Relaxed structures: WMo3N4

Biaxial strain was applied to WMo3N4 in the (001) plane. Positive strain is tensile. Indices refer to the conventional cell of the ordered crystal (C2/m). On the hexagonal axes of the simpler crystal in which Mo and W aren't told apart, (001) is of the type {10-11}. The atoms and the rest of the lattice relaxed, so that the only stress is the imposed one.

WMo3N4 (C2/m), -0.75% biaxial strain in the (001) plane, relaxed in PBE:
{"group": "C2/m", "cell": {"a": 12.352, "b": 2.836, "c": 4.967, "beta": 113.14}, "sites": [["Mo", "2d", 0, 0.5, 0.5], ["Mo", "4i", 0.249, 0.5, 0.7431], ["N", "4i", 0.1236, 0.5, 0.2881], ["N", "4i", 0.1256, 0, 0.7967], ["W", "2a", 0, 0, 0]]}

WMo3N4 (C2/m), +0.75% biaxial strain in the (001) plane, relaxed in PBE:
{"group": "C2/m", "cell": {"a": 12.466, "b": 2.879, "c": 4.935, "beta": 112.87}, "sites": [["Mo", "2d", 0, 0.5, 0.5], ["Mo", "4i", 0.2492, 0.5, 0.7506], ["N", "4i", 0.1239, 0.5, 0.9615], ["N", "4i", 0.125, 0, 0.4564], ["W", "2a", 0, 0, 0]]}

WMo3N4 (C2/m), +1.5% biaxial strain in the (001) plane, relaxed in PBE:
{"group": "C2/m", "cell": {"a": 12.479, "b": 2.9, "c": 4.923, "beta": 112.27}, "sites": [["Mo", "2d", 0, 0.5, 0.5], ["Mo", "4i", 0.2492, 0.5, 0.748], ["N", "4i", 0.124, 0.5, 0.9627], ["N", "4i", 0.1246, 0, 0.4571], ["W", "2a", 0, 0, 0]]}

WMo3N4 (C2/m), +1.5% biaxial strain in the (001) plane, other dimensions held, relaxed in PBE:
{"group": "C2/m", "cell": {"a": 12.542, "b": 2.9, "c": 4.962, "beta": 112.74}, "sites": [["Mo", "2d", 0, 0.5, 0.5], ["Mo", "4i", 0.2492, 0.5, 0.7508], ["N", "4i", 0.1236, 0.5, 0.9616], ["N", "4i", 0.1249, 0, 0.4564], ["W", "2a", 0, 0, 0]]}
